Crystal record: LiLaPCl (R3m)

LiLaPCl was derived from LiDyPCl (R3m; itself made from LiDySe2 by substitution) by replacing Dy by La.

VASP relaxed the cell in PBE+D3(BJ), with PBE PAW potentials (Li_sv, P, Cl, La), a 520 eV cutoff, Gaussian smearing of 0.1 eV. That geometry also served for r2SCAN+D3(BJ) (VASP).

Computing times, on virtual CPUs of a shared server
Method | k-points | One run
PBE+D3(BJ) (VASP) | 12×12×12 | 54 s on 6 CPUs
r2SCAN+D3(BJ) (VASP) | 12×12×12 | 11 min on 1 CPU
One run is the wall time to compute the 4-atom cell from scratch, at fixed geometry with those k-points, plus any analysis of its bands, orbitals and charges, which differs between methods.

A machine-learned potential finds that this structure, once disturbed, distorts and gains at least 20 meV per atom.

data_LiLaPCl
_symmetry_space_group_name_H-M 'R3m'
_symmetry_Int_Tables_number 160
_cell_length_a 4.173
_cell_length_b 4.173
_cell_length_c 18.949
_cell_angle_alpha 90
_cell_angle_beta 90
_cell_angle_gamma 120
loop_
_atom_site_label
_atom_site_fract_x
_atom_site_fract_y
_atom_site_fract_z
Li1 0 0 0.5223
P1 0 0 0.2425
Cl1 0 0 0.7482
La1 0 0 0.987

Band gap (eV): PBE+D3(BJ) gives 2.01, r2SCAN+D3(BJ) gives 2.29
Volume per atom (Å³): PBE+D3(BJ) gives 23.81

In PBE+D3(BJ) the gap is indirect; the valence edge is mainly P p; the conduction edge is mainly La d.